Relaxed structures: Nb2CN

In Nb2CN, a fraction x of the C atoms was replaced by Si. Every composition used one cell of 8 atoms with 2 of these sites, and the atoms and the lattice relaxed.

Nb2CN (P4/mmm), relaxed in r2SCAN (VASP):
{"group": "P4/mmm", "cell": {"a": 3.14, "c": 4.457}, "sites": [["C", "1d", 0.5, 0.5, 0.5], ["N", "1a", 0, 0, 0], ["Nb", "1b", 0, 0, 0.5], ["Nb", "1c", 0.5, 0.5, 0]]}

Nb2CN (P4/mmm), relaxed in revPBE (SIESTA):
{"group": "P4/mmm", "cell": {"a": 3.158, "c": 4.484}, "sites": [["C", "1d", 0.5, 0.5, 0.5], ["N", "1a", 0, 0, 0], ["Nb", "1b", 0, 0, 0.5], ["Nb", "1c", 0.5, 0.5, 0]]}

Nb4SiCN2 (I4/mmm), unstable to distortion according to a learned potential, relaxed in PBE (VASP):
{"group": "I4/mmm", "cell": {"a": 4.64, "c": 9.276}, "sites": [["C", "2a", 0, 0, 0], ["N", "4d", 0, 0.5, 0.25], ["Nb", "4c", 0, 0.5, 0], ["Nb", "4e", 0, 0, 0.2334], ["Si", "2b", 0, 0, 0.5]]}

Nb4SiCN2 (I4/mmm), unstable to distortion according to a learned potential, relaxed in revPBE (SIESTA):
{"group": "I4/mmm", "cell": {"a": 4.669, "c": 9.318}, "sites": [["C", "2a", 0, 0, 0], ["N", "4d", 0, 0.5, 0.25], ["Nb", "4c", 0, 0.5, 0], ["Nb", "4e", 0, 0, 0.2328], ["Si", "2b", 0, 0, 0.5]]}

Nb2SiN (P4/mmm), relaxed in revPBE (SIESTA):
{"group": "P4/mmm", "cell": {"a": 3.409, "c": 4.904}, "sites": [["N", "1a", 0, 0, 0], ["Nb", "1b", 0, 0, 0.5], ["Nb", "1c", 0.5, 0.5, 0], ["Si", "1d", 0.5, 0.5, 0.5]]}
